Computed properties of Tl2Li2OI2 (I4/mmm)

Tl2Li2OI2 was built from Na2Li2OI2 (I4/mmm; itself made from Na4OBr2 by substitution) by replacing Na by K, then replacing K by Tl.

Method
The geometry is from PBEsol (VASP, 520 eV cutoff) under symmetry constraints. Single-point runs followed with the hybrid HSE06@PBE (GPAW) and r2SCAN+D3(BJ) (GPAW). Values from the machine-learned potential SevenNet-l3i5 follow a separate relaxation.

Computing times, on virtual CPUs of a shared server
Method | k-points | One run
PBEsol (VASP) | 5×5×5 | not given
r2SCAN+D3(BJ) (GPAW) | 5×5×5 | 12 min on 2 CPUs
HSE06@PBE (GPAW) | 3×3×3 | 2.2 min on 4 CPUs
SevenNet-l3i5 | n/a | under 1 s on 1 CPU
One run is the wall time to compute the 7-atom cell from scratch, at fixed geometry with those k-points, plus any analysis of its bands, orbitals and charges, which differs between methods.

A machine-learned potential finds that this structure, once disturbed, distorts and gains at least 92 meV per atom. Spin-orbit coupling is left out of the properties listed below, though the crystal holds I and Tl. The formation energy's elemental references include the I2 molecule.

Structure
Tetragonal, I4/mmm (No. 139), with a = 5.444 Å, c = 13.401 Å
Li 4e (0, 0, 0.1330)
O 2a (0, 0, 0)
Tl 4c (0, 1/2, 0)
I 4e (0, 0, 0.3347)

Properties
Band gap (eV): PBEsol gives 1.09, HSE06@PBE gives 1.90, r2SCAN+D3(BJ) gives 1.47
Formation energy (eV/atom): PBEsol gives −0.985, SevenNet-l3i5 gives −0.986
Volume per atom (Å³): PBEsol gives 28.37, SevenNet-l3i5 gives 29.50
Bulk modulus (GPa): PBEsol gives 23, SevenNet-l3i5 gives 21
Harmonic-mean electron mass (m_e): PBEsol gives 0.217
Harmonic-mean hole mass (m_e): PBEsol gives 0.43
Shear modulus (GPa): PBEsol gives 6, SevenNet-l3i5 gives 6
Debye temperature from elasticity (K): PBEsol gives 113, SevenNet-l3i5 gives 110

In PBEsol the gap is direct; the valence edge is mainly O p and Tl s; the conduction edge is mainly Tl p.

Stability
At 0 K, PBEsol finds it unstable, with imaginary vibration at the zone centre (down to 172i cm⁻¹).